Crystal record: LiBiS2 (Amm2)

LiBiS2 was built from CuSbS2 (Amm2; itself made from SnSe by substitution) by replacing Sb by Bi, then replacing Cu by Li.

How was it computed?
We optimised the atoms and lattice with plane-wave PBEsol in GPAW, keeping the symmetry. For comparison we relaxed it with the machine-learned potential PET-OMat-S.

Computing times, on virtual CPUs of a shared server
Method | k-points | One run
PBEsol (GPAW) | 10×11×11 | 2.6 min on 4 CPUs
PET-OMat-S | n/a | under 1 s on 1 CPU
One run is the wall time to compute the 4-atom cell from scratch, at fixed geometry with those k-points, plus any analysis of its bands, orbitals and charges, which differs between methods.

A machine-learned potential finds that this structure, once disturbed, distorts and gains at least 52 meV per atom. Spin-orbit coupling is left out of the properties listed below, though the crystal holds Bi. The formation energy's elemental references include the S8 molecule. In PBEsol, the conduction edge lies off the points of symmetry and was only roughly located, which at times puts the electron mass 10% or more off.

Where are the atoms?
data_LiBiS2
_symmetry_space_group_name_H-M 'Amm2'
_symmetry_Int_Tables_number 38
_cell_length_a 3.911
_cell_length_b 3.6
_cell_length_c 12.492
_cell_angle_alpha 90
_cell_angle_beta 90
_cell_angle_gamma 90
loop_
_atom_site_label
_atom_site_fract_x
_atom_site_fract_y
_atom_site_fract_z
S1 0 0 0.3406
S2 0.5 0 0.5894
Li1 0 0 0.1479
Bi1 0.5 0 0.922

Li has 5 S at 2.41 to 2.76 Å; Bi has 6 S at 2.76 to 2.85 Å.

What does the calculation predict?
Property | PBEsol | PET-OMat-S
Band gap (eV) | 0.58 | n/a
Formation energy (eV/atom) | −0.645 | −0.616
Volume per atom (Å³) | 21.98 | 22.85
Harmonic-mean electron mass (m_e) | 0.499 | n/a

In PBEsol the gap is indirect; the valence edge is mainly S p and Bi s; the conduction edge is mainly Bi p and S p.

What has been measured?
A sample of this composition has been made, with a cell that fits Fm-3m (Glemser et al., 1955).

What is known of its stability?
At 0 K, PET-OMat-S finds it unstable, with imaginary vibration at the zone centre (down to 103i cm⁻¹).